Relaxed structures: Sr2CuP2O8

Films of Sr2CuP2O8 with (001) faces were cut to different thicknesses. Each has the bulk's composition, and bare surfaces. The in-plane lattice was held at the bulk's, and all atoms relaxed.

Sr2CuP2O8 (C2/m), spin-polarized, not the ground state, relaxed in HSE06:
{"group": "C2/m", "cell": {"a": 11.547, "b": 5.088, "c": 6.621, "beta": 106.48}, "sites": [["Cu", "2a", 0, 0, 0], ["O", "4i", 0.0499, 0.5, 0.3317], ["O", "4i", 0.229, 0, 0.6419], ["O", "8j", 0.1297, 0.2554, 0.0635], ["P", "4i", 0.1426, 0.5, 0.2093], ["Sr", "4i", 0.1707, 0.5, 0.7161]]}

The (001) surface of Sr2CuP2O8 (C2/m), 6.3 Å film, spin-polarized, not the ground state, relaxed in HSE06:
13
Lattice="6.3096 0.003 0 -2.0537 4.6552 0 0 0 17.5432" pbc="T T F"
O 1.256 0.554 6.532
O 3.622 1.598 6.618
Sr -0.524 2.549 7.138
P 2.427 1.071 7.361
O 1.815 2.16 8.32
O 0.765 4.539 8.32
Cu 2.54 3.901 8.772
O 5.32 0.987 9.223
O 4.316 3.264 9.223
P 4.707 2.077 10.182
Sr 1.349 0.595 10.406
O 3.512 1.55 10.926
O -0.43 2.591 11.011

The (001) surface of Sr2CuP2O8 (C2/m), 6.3 Å film, spin-polarized, not the ground state, relaxed in PBEsol:
13
Lattice="6.2811 -0.0006 0 -2.047 4.6401 0 0 0 17.5432" pbc="T T F"
O 1.225 0.541 6.542
O 3.612 1.593 6.615
Sr -0.524 2.54 7.157
P 2.412 1.064 7.365
O 1.786 2.155 8.338
O 0.748 4.506 8.338
Cu 2.527 3.886 8.772
O 5.315 0.977 9.205
O 4.305 3.267 9.205
P 4.688 2.068 10.178
Sr 1.344 0.593 10.386
O 3.489 1.539 10.928
O -0.406 2.593 11.001

The (001) surface of Sr2CuP2O8 (C2/m), 6.3 Å film, spin-polarized, not the ground state, relaxed in r2SCAN:
13
Lattice="6.3026 0.004 0 -2.0507 4.6484 0 0 0 17.5432" pbc="T T F"
O 1.243 0.548 6.545
O 3.613 1.594 6.622
Sr -0.521 2.547 7.135
P 2.42 1.068 7.371
O 1.805 2.158 8.335
O 0.76 4.526 8.335
Cu 2.538 3.896 8.772
O 5.323 0.986 9.208
O 4.317 3.266 9.208
P 4.707 2.076 10.172
Sr 1.346 0.594 10.408
O 3.514 1.55 10.921
O -0.418 2.592 10.998

The (001) surface of Sr2CuP2O8 (C2/m), 12.6 Å film, spin-polarized, not the ground state, relaxed in HSE06:
26
Lattice="6.3096 0.003 0 -2.0537 4.6552 0 0 0 23.8239" pbc="T T F"
O 1.28 0.565 6.501
O 3.644 1.607 6.604
Sr -0.488 2.565 7.07
P 2.445 1.079 7.345
O 1.829 2.171 8.296
O 0.783 4.543 8.296
Cu 2.555 3.908 8.713
O 5.344 1.001 9.155
O 4.342 3.272 9.155
P 4.729 2.086 10.09
Sr 1.307 0.577 10.504
O 3.542 1.562 10.864
O -0.471 2.573 11.019
O 3.837 4.473 12.805
O 1.877 0.828 12.959
Sr 4.112 1.814 13.32
P 0.69 0.304 13.733
O 0.075 1.389 14.669
O -0.977 3.774 14.669
Cu 0.81 3.138 15.111
O 3.59 0.22 15.528
O 2.583 2.503 15.528
P 2.974 1.312 16.479
Sr 3.854 4.481 16.754
O 1.776 0.783 17.22
O 4.139 1.826 17.323

The (001) surface of Sr2CuP2O8 (C2/m), 12.6 Å film, spin-polarized, not the ground state, relaxed in PBEsol:
26
Lattice="6.2811 -0.0006 0 -2.047 4.6401 0 0 0 23.8239" pbc="T T F"
O 1.244 0.549 6.546
O 3.627 1.6 6.636
Sr -0.494 2.554 7.121
P 2.424 1.07 7.386
O 1.793 2.163 8.349
O 0.759 4.506 8.349
Cu 2.538 3.891 8.746
O 5.336 0.991 9.164
O 4.329 3.273 9.164
P 4.701 2.074 10.112
Sr 1.288 0.568 10.516
O 3.502 1.545 10.879
O -0.466 2.566 11.054
O 3.813 4.454 12.77
O 1.891 0.834 12.945
Sr 4.105 1.811 13.307
P 0.692 0.305 13.712
O 0.057 1.389 14.659
O -0.983 3.746 14.659
Cu 0.809 3.128 15.078
O 3.6 0.216 15.475
O 2.587 2.513 15.475
P 2.969 1.31 16.438
Sr 3.84 4.466 16.703
O 1.767 0.779 17.188
O 4.149 1.83 17.278

The (001) surface of Sr2CuP2O8 (C2/m), 12.6 Å film, spin-polarized, not the ground state, relaxed in r2SCAN:
26
Lattice="6.3026 0.004 0 -2.0507 4.6484 0 0 0 23.8239" pbc="T T F"
O 1.263 0.557 6.538
O 3.63 1.601 6.63
Sr -0.491 2.56 7.091
P 2.434 1.074 7.379
O 1.814 2.167 8.334
O 0.772 4.528 8.334
Cu 2.55 3.902 8.738
O 5.345 1 9.161
O 4.342 3.273 9.161
P 4.72 2.082 10.101
Sr 1.294 0.571 10.515
O 3.526 1.556 10.864
O -0.477 2.566 11.041
O 3.84 4.471 12.783
O 1.888 0.833 12.96
Sr 4.119 1.817 13.309
P 0.694 0.306 13.723
O 0.069 1.388 14.663
O -0.979 3.763 14.663
Cu 0.813 3.135 15.086
O 3.6 0.222 15.49
O 2.59 2.509 15.49
P 2.98 1.315 16.445
Sr 3.854 4.477 16.733
O 1.784 0.787 17.194
O 4.151 1.831 17.286

The (001) surface of Sr2CuP2O8 (C2/m), 18.8 Å film, spin-polarized, not the ground state, relaxed in HSE06:
39
Lattice="6.3096 0.003 0 -2.0537 4.6552 0 0 0 30.1045" pbc="T T F"
O 1.267 0.559 6.467
O 3.63 1.601 6.571
Sr -0.5 2.56 7.033
P 2.431 1.073 7.313
O 1.815 2.165 8.263
O 0.769 4.536 8.263
Cu 2.542 3.902 8.676
O 5.334 0.996 9.118
O 4.331 3.268 9.118
P 4.715 2.08 10.051
Sr 1.292 0.57 10.484
O 3.526 1.556 10.822
O -0.491 2.564 10.988
O 3.851 4.479 12.783
O 1.888 0.833 12.937
Sr 4.138 1.826 13.262
P 0.702 0.31 13.718
O 0.09 1.399 14.647
O -0.96 3.778 14.647
Cu 0.825 3.145 15.052
O 3.614 0.235 15.457
O 2.61 2.511 15.457
P 3.002 1.324 16.386
Sr 3.822 4.467 16.842
O 1.816 0.801 17.167
O 4.109 1.813 17.321
O 2.141 3.725 19.116
O 0.178 0.078 19.283
Sr 2.412 1.064 19.62
P 3.245 4.212 20.054
O 4.68 0.641 20.986
O 3.628 3.024 20.986
Cu -0.892 2.387 21.428
O 0.881 1.753 21.842
O -0.165 4.124 21.842
P 1.273 0.561 22.792
Sr 2.151 3.729 23.071
O 0.074 0.033 23.533
O 2.437 1.075 23.637

The (001) surface of Sr2CuP2O8 (C2/m), 18.8 Å film, spin-polarized, not the ground state, relaxed in PBEsol:
39
Lattice="6.2811 -0.0006 0 -2.047 4.6401 0 0 0 30.1045" pbc="T T F"
O 1.237 0.546 6.547
O 3.619 1.596 6.639
Sr -0.5 2.551 7.118
P 2.416 1.066 7.388
O 1.785 2.16 8.35
O 0.751 4.502 8.35
Cu 2.53 3.888 8.743
O 5.331 0.988 9.161
O 4.323 3.271 9.161
P 4.692 2.07 10.106
Sr 1.278 0.564 10.529
O 3.491 1.54 10.869
O -0.481 2.559 11.057
O 3.822 4.458 12.784
O 1.897 0.837 12.956
Sr 4.126 1.82 13.284
P 0.699 0.309 13.731
O 0.067 1.397 14.672
O -0.971 3.748 14.672
Cu 0.82 3.133 15.052
O 3.62 0.229 15.432
O 2.61 2.519 15.432
P 2.987 1.318 16.373
Sr 3.794 4.446 16.82
O 1.789 0.789 17.148
O 4.098 1.808 17.321
O 2.12 3.707 19.048
O 0.195 0.086 19.235
Sr 2.408 1.062 19.576
P 3.228 4.196 19.999
O 4.636 0.638 20.944
O 3.597 2.994 20.944
Cu -0.891 2.378 21.361
O 0.888 1.764 21.754
O -0.145 4.107 21.754
P 1.27 0.56 22.717
Sr 2.139 3.715 22.986
O 0.067 0.03 23.466
O 2.449 1.08 23.558

The (001) surface of Sr2CuP2O8 (C2/m), 18.8 Å film, spin-polarized, not the ground state, relaxed in r2SCAN:
39
Lattice="6.3026 0.004 0 -2.0507 4.6484 0 0 0 30.1045" pbc="T T F"
O 1.254 0.553 6.525
O 3.621 1.597 6.618
Sr -0.498 2.557 7.075
P 2.425 1.07 7.366
O 1.805 2.163 8.32
O 0.764 4.523 8.32
Cu 2.542 3.898 8.721
O 5.338 0.997 9.144
O 4.335 3.271 9.144
P 4.71 2.078 10.081
Sr 1.284 0.566 10.514
O 3.515 1.551 10.841
O -0.492 2.56 11.03
O 3.85 4.475 12.784
O 1.895 0.836 12.959
Sr 4.141 1.827 13.275
P 0.702 0.31 13.73
O 0.08 1.397 14.663
O -0.965 3.766 14.663
Cu 0.825 3.14 15.052
O 3.62 0.235 15.442
O 2.614 2.515 15.442
P 2.998 1.322 16.375
Sr 3.811 4.458 16.83
O 1.805 0.796 17.146
O 4.102 1.81 17.321
O 2.141 3.721 19.075
O 0.185 0.082 19.263
Sr 2.416 1.066 19.59
P 3.242 4.207 20.023
O 4.664 0.64 20.961
O 3.617 3.014 20.961
Cu -0.893 2.383 21.384
O 0.886 1.757 21.784
O -0.156 4.118 21.784
P 1.275 0.563 22.738
Sr 2.148 3.724 23.03
O 0.079 0.035 23.487
O 2.446 1.079 23.58
